Relaxed structures: TiGeO4

One point defect at a time was put into TiGeO4: O vacancy (next to 2 Ge and 1 Ti); Ti vacancy. The perfect cell has 24 atoms. Its lattice was held, and the atoms relaxed.

TiGeO4 (Pmc21), relaxed in r2SCAN:
{"group": "Pmc2_1", "cell": {"a": 3.656, "b": 8.517, "c": 4.923}, "sites": [["Ge", "2b", 0.5, 0.3916, 0.0869], ["O", "2a", 0, 0.0756, 0.5558], ["O", "2a", 0, 0.3489, 0.0127], ["O", "2b", 0.5, 0.1764, 0.9964], ["O", "2b", 0.5, 0.4183, 0.4395], ["Ti", "2a", 0, 0.1234, 0.9088]]}

A neutral O vacancy (next to 2 Ge and 1 Ti) in TiGeO4 (Pmc21), 24-atom cell, relaxed in r2SCAN:
23
Lattice="-3.6564 0 -4.9227 3.6564 0 -4.9227 0 -8.5168 0" pbc="T T T"
Ti -0.003 -7.475 -9.357
O 0.237 -7.882 -7.632
O 1.623 -1.86 -7.342
O -1.788 -5.026 -7.2
O 1.764 -4.907 -7.102
O -1.948 -0.824 -7.089
Ti -0.129 -1.024 -6.935
Ge -1.845 -5.264 -5.474
Ge 1.803 -5.22 -5.345
O 0.071 -0.667 -5.193
O -0.037 -5.593 -5.059
O 3.431 -0.633 -5.124
O -1.856 -7.089 -5.026
O 1.803 -6.972 -4.704
O -1.812 -3.659 -4.646
O 1.856 -3.626 -4.64
Ti -0.058 -7.502 -4.465
Ge -1.406 -3.433 -2.974
Ge 2.125 -3.339 -2.901
O -0.427 -7.888 -2.766
O 0.242 -2.857 -2.569
Ti -0.066 -0.988 -1.961
O 0 -5.594 -0.197

A neutral O vacancy (next to 2 Ge and 1 Ti) in TiGeO4 (Pmc21), 24-atom cell, relaxed in PBEsol:
23
Lattice="-3.6661 0 -5.1243 3.6661 0 -5.1243 0 -8.5702 0" pbc="T T T"
Ti -0.006 -7.541 -9.816
O 0.232 -8.009 -8.106
Ge -1.532 -3.367 -8.071
O 1.608 -1.888 -7.634
O -1.795 -5.026 -7.375
O -1.949 -0.851 -7.369
O 1.744 -4.906 -7.268
Ti -0.12 -1.01 -7.269
Ge -1.842 -5.281 -5.642
O 0.119 -0.581 -5.552
Ge 1.819 -5.223 -5.499
O 3.396 -0.569 -5.493
O -0.028 -5.632 -5.251
O -1.854 -7.12 -5.219
O 1.811 -6.988 -4.851
Ti -0.046 -7.551 -4.7
O -1.84 -3.729 -4.704
O 1.889 -3.671 -4.7
O -0.423 -8.02 -3.027
Ge -1.425 -3.481 -3.027
O 0.231 -2.86 -2.664
Ti -0.066 -0.987 -2.107
O 0 -5.653 -0.218

A neutral Ti vacancy in TiGeO4 (Pmc21), 24-atom cell, spin-polarized, relaxed in r2SCAN:
23
Lattice="-3.6564 0 -4.9227 3.6564 0 -4.9227 0 -8.5168 0" pbc="T T T"
Ti 0 -7.479 -9.285
O 0 -7.498 -7.257
O 0 -3.217 -7.164
O -1.747 -4.985 -6.989
O 1.747 -4.985 -6.989
O 0 -0.056 -6.491
Ge -1.836 -5.169 -5.251
Ge 1.836 -5.169 -5.251
O -1.856 -7.024 -4.877
O 1.856 -7.024 -4.877
Ti 0 -7.476 -4.752
O 0 -5.545 -4.83
O -1.87 -3.583 -4.506
O 1.87 -3.583 -4.506
O 0 -8.194 -3.184
Ge -1.822 -3.325 -2.769
Ge 1.822 -3.325 -2.769
O -1.764 -1.571 -2.448
O 1.764 -1.571 -2.448
O 0 -3.143 -2.343
Ti 0 -1.169 -2.034
O 0 -0.489 -0.279
O 0 -5.58 0

A neutral Ti vacancy in TiGeO4 (Pmc21), 24-atom cell, spin-polarized, relaxed in PBEsol (doubtful):
23
Lattice="-3.6661 0 -5.1243 3.6661 0 -5.1243 0 -8.5702 0" pbc="T T T"
O 0 -5.624 -10.234
Ti 0 -7.525 -9.752
O 0 -7.508 -7.746
O -1.879 -1.599 -7.598
O 1.879 -1.599 -7.598
O 0 -3.282 -7.377
O -1.789 -4.995 -7.138
O 1.789 -4.995 -7.138
O 0 -8.497 -6.877
Ge -1.834 -5.173 -5.384
Ge 1.834 -5.173 -5.384
Ti 0 -7.55 -5.068
O -1.847 -7.047 -5.056
O 1.847 -7.047 -5.056
O 0 -5.596 -5.022
O -1.897 -3.629 -4.553
O 1.897 -3.629 -4.553
O 0 -8.496 -3.628
Ge -1.862 -3.362 -2.803
Ge 1.862 -3.362 -2.803
O 0 -3.13 -2.464
Ti 0 -1.165 -2.213
O 0 -0.383 -0.502
